BaPt2Sb2 (C2/m)

The starting structure is a calculated one from the Open Quantum Materials Database.

The geometry is from r2SCAN (our DFT code, 500 eV cutoff) under symmetry constraints. Single-point runs followed with the hybrid HSE06 (our DFT code). Values from PBEsol (our DFT code) and the machine-learned potential MACE-MPA-0 follow a separate relaxation.

Computing times, on virtual CPUs of a shared AMD EPYC server
Method | k-points | One run
r2SCAN (our DFT code) | 7×7×3 | 1.8 min on 1 CPU
r2SCAN (VASP) | 7×7×3 | not given
PBEsol (our DFT code) | 7×7×3 | 60 s on 1 CPU
r2SCAN+rVV10+SOC (our DFT code) | 7×7×3 | 54 s on 4 CPUs
HSE06 (our DFT code) | 7×7×3 | 63 s on 8 CPUs
HSE03 (our DFT code) | 7×7×3 | 48 s on 8 CPUs
MACE-MPA-0 | n/a | under 1 s on 1 CPU
One run is the wall time to compute the 10-atom cell from scratch, at fixed geometry with those k-points, plus any analysis of its bands, orbitals and charges, which differs between methods.

HSE06 tends to make a metal's bands too wide and its moments too large, so a GGA is often nearer to measurement. The density of states is a broadened average over interpolated bands, and can be 20% or more from the value at the Fermi level itself.

data_BaPt2Sb2
_symmetry_space_group_name_H-M 'C2/m'
_symmetry_Int_Tables_number 12
_cell_length_a 6.798
_cell_length_b 6.843
_cell_length_c 10.475
_cell_angle_alpha 90
_cell_angle_beta 91.48
_cell_angle_gamma 90
loop_
_atom_site_label
_atom_site_fract_x
_atom_site_fract_y
_atom_site_fract_z
Sb1 0 0.2497 0.5
Sb2 0.7222 0 0.1193
Ba1 0.2453 0 0.2465
Pt1 0 0.2119 0
Pt2 0.2537 0 0.6189

At 0 K, PBEsol finds it unstable against strain.

Method | Formation energy (eV/atom) | Volume per atom (Å³) | Density of states at E_F (states/eV per atom) | Highest phonon at Γ (cm⁻¹)
r2SCAN | −0.896 | 24.35 | 0.54 | n/a
HSE06 | n/a | n/a | 0.47 | n/a
PBEsol | −0.819 | 23.67 | 0.56 | 176
MACE-MPA-0 | −0.825 | 24.97 | n/a | 143

It has no band gap in r2SCAN, and the states at the Fermi level are mainly Sb p and Pt d. It has none in HSE06 or HSE03 either.